Relaxed structures: GaAlAs2

Films of GaAlAs2 with (010) faces were cut to different thicknesses. Each has the bulk's composition, and bare surfaces. Indices refer to the conventional cell of the ordered crystal (Cm). On the hexagonal axes of the simpler crystal in which Al and Ga aren't told apart, (010) is of the type {11-20}. The in-plane lattice was held at the bulk's, and all atoms relaxed.

The (010) surface of GaAlAs2 (Cm), 4.0 Å film, relaxed in PBEsol (GPAW):
16
Lattice="13.205 0.0017 0 0.0008 6.9419 0 0 0 15.0012" pbc="T T F"
As 4.256 1.084 6.271
As 10.818 1.091 6.261
As 7.538 5.85 6.278
As 0.934 5.861 6.252
Al 6.472 0.866 7.224
Ga 13.052 0.878 7.186
Al 3.155 6.082 7.2
Ga 9.768 6.063 7.205
Ga 3.165 2.591 7.796
Al 9.757 2.612 7.802
Ga 6.45 4.348 7.816
Al 13.075 4.338 7.777
As 0.935 2.378 8.724
As 7.536 2.391 8.75
As 4.216 4.561 8.74
As 10.859 4.556 8.73

The (010) surface of GaAlAs2 (Cm), 6.0 Å film, relaxed in PBEsol (GPAW):
24
Lattice="13.205 0.0017 0 0.0008 6.9419 0 0 0 17.0025" pbc="T T F"
As 4.146 1.31 6.269
As 10.736 1.311 6.278
As 0.837 5.649 6.276
As 7.444 5.615 6.272
Al 6.422 0.776 6.904
Ga 13.028 0.815 6.897
Ga 9.728 6.141 6.894
Al 3.123 6.157 6.906
Ga 3.44 2.187 8.501
Al 10.042 2.206 8.501
As 7.514 2.319 8.501
As 0.921 2.358 8.501
As 4.209 4.607 8.501
As 10.832 4.602 8.501
Ga 6.734 4.737 8.501
Al 0.152 4.76 8.501
Al 6.422 0.776 10.098
Ga 13.028 0.815 10.106
Ga 9.728 6.141 10.108
Al 3.123 6.157 10.096
As 4.146 1.31 10.734
As 10.736 1.311 10.725
As 0.837 5.649 10.726
As 7.444 5.615 10.73

The (010) surface of GaAlAs2 (Cm), 8.0 Å film, relaxed in PBEsol (GPAW):
32
Lattice="13.205 0.0017 0 0.0008 6.9419 0 0 0 19.0037" pbc="T T F"
As 4.134 1.271 6.275
As 10.729 1.264 6.258
As 0.833 5.682 6.259
As 7.428 5.668 6.273
Al 6.372 0.762 7.034
Ga 12.989 0.791 6.992
Al 3.074 6.18 7.028
Ga 9.686 6.156 6.994
Ga 3.382 2.253 8.41
Al 9.995 2.257 8.387
Al 0.098 4.698 8.389
Ga 6.679 4.679 8.406
As 0.888 2.343 8.521
As 7.5 2.328 8.526
As 4.184 4.612 8.533
As 10.808 4.603 8.513
As 4.205 1.131 10.49
As 10.786 1.142 10.471
As 0.898 5.798 10.477
As 7.491 5.815 10.482
Ga 0.076 1.208 10.598
Al 6.7 1.228 10.615
Al 3.393 5.727 10.617
Ga 9.985 5.725 10.593
Ga 3.083 2.684 12.01
Al 9.676 2.71 11.976
Al 12.974 4.233 11.969
Ga 6.387 4.261 12.011
As 0.825 2.196 12.73
As 7.435 2.212 12.745
As 4.127 4.734 12.746
As 10.737 4.743 12.729

The (010) surface of GaAlAs2 (Cm), 10.0 Å film, relaxed in PBEsol (GPAW):
40
Lattice="13.205 0.0017 0 0.0008 6.9419 0 0 0 21.0049" pbc="T T F"
As 4.11 1.28 6.281
As 10.708 1.28 6.285
As 0.806 5.671 6.282
As 7.411 5.652 6.285
Al 6.351 0.754 7.005
Ga 12.969 0.789 6.984
Al 3.055 6.182 7.002
Ga 9.665 6.164 6.983
Ga 3.366 2.247 8.43
Al 9.976 2.259 8.424
Al 0.076 4.702 8.423
Ga 6.667 4.68 8.43
As 7.486 2.333 8.475
As 0.879 2.358 8.487
As 4.176 4.598 8.478
As 10.794 4.598 8.483
Ga 0.051 1.176 10.502
As 4.186 1.153 10.502
Al 6.672 1.182 10.502
As 10.768 1.173 10.502
As 0.879 5.779 10.502
Al 3.365 5.76 10.502
As 7.473 5.781 10.502
Ga 9.961 5.769 10.502
As 7.486 2.333 12.53
As 0.879 2.358 12.518
As 4.176 4.598 12.527
As 10.794 4.598 12.522
Ga 3.366 2.247 12.574
Al 9.976 2.259 12.581
Al 0.076 4.702 12.582
Ga 6.667 4.68 12.575
Al 6.351 0.754 14
Ga 12.969 0.789 14.021
Al 3.055 6.182 14.003
Ga 9.665 6.164 14.022
As 4.11 1.28 14.724
As 10.708 1.28 14.72
As 0.806 5.671 14.723
As 7.411 5.652 14.72
